Hexagonal Y2ScAl6 from first principles

Y2ScAl6 was built from Y2ScGa6 (P6/mmm) by replacing Ga by Al.

Our DFT code relaxed the cell in r2SCAN, with our DFT code's soft PAW datasets, plane waves to 500 eV, Gaussian smearing of 0.1 eV. A copy was also relaxed with the hybrid HSE06 (our DFT code).

Computing times, on virtual CPUs of a shared AMD EPYC server
Method | k-points | One run
r2SCAN (our DFT code) | 5×5×8 | 20 s on 1 CPU
r2SCAN (VASP) | 5×5×8 | not given
LAK (VASP) | 5×5×8 | not given
TM (VASP) | 5×5×8 | not given
HSE06 (our DFT code) | 5×5×8 | 28 s on 4 CPUs
One run is the wall time to compute the 9-atom cell from scratch, at fixed geometry with those k-points, plus any analysis of its bands, orbitals and charges, which differs between methods.

The cell's proportions changed by 26% as it relaxed. HSE06 tends to make a metal's bands too wide and its moments too large, so a GGA is often nearer to measurement.

The crystal is hexagonal (P6/mmm). Its primitive cell in extended XYZ format, in Å:
9
Lattice="7.8251 0 0 -3.9126 6.7768 0 0 0 3.404" pbc="T T T"
Sc 0 0 0
Al 2.581 0 1.702
Al 5.244 0 1.702
Al 1.291 2.236 1.702
Al 2.622 4.541 1.702
Al -1.291 2.236 1.702
Al -2.622 4.541 1.702
Y 0 4.518 0
Y 3.913 2.259 0

Formation energy (eV/atom): r2SCAN gives −0.532, HSE06 gives −0.550
Volume per atom (Å³): r2SCAN gives 20.06, HSE06 gives 20.03
Bulk modulus (GPa): HSE06 gives 81

It has no band gap in r2SCAN, and the states at the Fermi level are mainly Y d and Sc d. It has none in HSE06 either.

At 0 K, PBEsol in our DFT code finds no imaginary vibration in a supercell of 108 atoms, though the machine-learned potential PET-OMAD-S finds it unstable, with imaginary vibration in a supercell of 36 atoms (down to 33i cm⁻¹).